In2GaAlSb2As2 (Pm)

This crystal was modelled from In2GaAlAs4 (Pm; itself made from GaAs by substitution) by making a 1 + 1 superlattice of As and Sb (010) planes ({11-20} on the underlying hexagonal axes).

We optimised the atoms and lattice with plane-wave PBE in VASP, keeping the symmetry. For comparison we relaxed it with the machine-learned potential PET-OMat-S.

Computing times, on virtual CPUs of a shared server
Method | k-points | One run
PBE (VASP) | 6×4×3 | not given
r2SCAN+D3(BJ) (GPAW) | 6×4×3 | 6.6 min on 6 CPUs
PET-OMat-S | n/a | under 1 s on 1 CPU
One run is the wall time to compute the 8-atom cell from scratch, at fixed geometry with those k-points, plus any analysis of its bands, orbitals and charges, which differs between methods.

{"space_group": "Pm (No. 6)", "abc_angstrom": [7.206, 4.376, 7.563], "angles": [90, 90.08, 90], "sites": [["Al", "1a", 0.0108, 0, 0.1517], ["Ga", "1b", 0.9886, 0.5, 0.6796], ["Sb", "1b", 0.3611, 0.5, 0.6704], ["As", "1a", 0.888, 0, 0.838], ["As", "1a", 0.3574, 0, 0.1631], ["Sb", "1b", 0.8858, 0.5, 0.3291], ["In", "1a", 0.5153, 0, 0.8478], ["In", "1b", 0.489, 0.5, 0.3203]]}

Al has 2 As at 2.50 to 2.53 and 2 Sb at 2.72 Å; In has 2 As at 2.64 to 2.69 and 2 Sb at 2.80 to 2.86 Å; Ga has 2 As at 2.60 and 2 Sb at 2.68 to 2.75 Å.

Property | Method and value
Formation energy (eV/atom) | PBE gives −0.185, PET-OMat-S gives −0.184
Volume per atom (Å³) | PBE gives 29.81, PET-OMat-S gives 29.86
Bulk modulus (GPa) | PET-OMat-S gives 46

It has no band gap in PBE.

At 0 K, PET-OMat-S finds no imaginary vibration in a supercell of 16 atoms.